Relaxed structures: In3GaAl3As7

One point defect at a time was put into In3GaAl3As7: Al vacancy (site 2 of 3); As vacancy (site 3 of 7); As vacancy (site 5 of 7). The perfect cell has 28 atoms. Its lattice was held, and the atoms relaxed.

A neutral Al vacancy (site 2 of 3) in In3GaAl3As7 (Imm2), 28-atom cell, relaxed in PBEsol:
27
Lattice="-4.1327 4.1356 0 -4.1327 -4.1356 0 2.0664 2.0678 20.4557" pbc="T T T"
Ga -4.133 -2.068 1.196
Ga -4.133 2.068 1.209
As -2.069 -2.065 2.596
As -2.064 2.065 2.596
In -6.199 0 4.222
In -2.066 0 4.232
As -4.137 0 5.856
As -4.128 4.135 5.856
Al -4.133 -2.068 7.248
Al -4.133 2.068 7.248
As -2.066 -2.046 8.634
As -2.066 2.046 8.634
In -2.066 4.136 10.236
In -2.066 0 10.318
As -4.171 0 11.891
As -4.094 4.136 11.891
In -4.133 2.068 13.548
In 0 2.068 13.548
As -2.066 -1.832 15.195
As -2.067 1.832 15.195
Al -2.066 4.136 16.102
As -4.139 0 17.468
As -4.127 4.136 17.468
Al -4.133 2.068 18.829
Al 0 2.068 18.83
As -6.199 2.058 20.256
As -2.067 2.077 20.256

A neutral As vacancy (site 3 of 7) in In3GaAl3As7 (Imm2), 28-atom cell, relaxed in PBEsol:
27
Lattice="-4.1327 4.1356 0 -4.1327 -4.1356 0 2.0664 2.0678 20.4557" pbc="T T T"
Ga -4.151 2.15 1.244
Ga -4.144 -1.98 1.275
As -2.088 2.102 2.64
As -2.075 -2.04 2.653
In -6.215 0.004 4.291
In -2.08 0.021 4.278
As -4.141 -0.08 5.907
As -4.155 4.058 5.909
Al -4.116 -2.165 7.308
Al -4.18 1.969 7.305
As -2.082 1.951 8.638
As -6.213 1.895 8.74
In -2.082 -0.093 10.28
In -2.082 3.899 10.393
As -4.086 -0.311 11.958
As -4.211 3.828 11.957
In -4.454 1.728 13.604
In 0.296 1.727 13.609
As -2.081 2.24 14.772
Al -2.083 4.55 15.684
Al -2.082 0.699 16.593
As -4.292 0.167 17.454
As 0.127 0.166 17.457
Al -4.151 2.22 18.895
Al -0.012 2.222 18.894
As -2.082 -1.943 20.295
As -2.081 2.152 20.289

A neutral As vacancy (site 5 of 7) in In3GaAl3As7 (Imm2), 28-atom cell, relaxed in PBEsol:
27
Lattice="-4.1327 4.1356 0 -4.1327 -4.1356 0 2.0664 2.0678 20.4557" pbc="T T T"
Ga -4.193 -2.073 1.372
Ga -4.183 2.068 1.393
As -2.156 -2.069 2.785
As -2.128 2.065 2.79
In -6.35 0.002 4.407
In -2.219 -0.005 4.409
As -0.165 -0.145 6.084
As -4.299 0.143 6.087
Al -0.721 2.066 6.912
Al -4.588 2.068 7.841
As -2.267 2.065 8.732
In -1.745 -0.308 9.904
In -5.879 0.296 9.912
As -3.838 -0.064 11.557
As -3.844 4.197 11.557
In -3.913 2.067 13.118
In 0.08 2.067 13.233
As -6.04 2.064 14.773
As -1.964 2.066 14.872
Al -1.985 -0.034 16.201
Al -1.985 4.164 16.203
As -4.068 -0.008 17.622
As -4.07 4.138 17.621
Al -4.119 2.066 19.016
Al 0 2.065 19.024
As -2.079 2.069 20.44
As 2.057 2.062 20.43
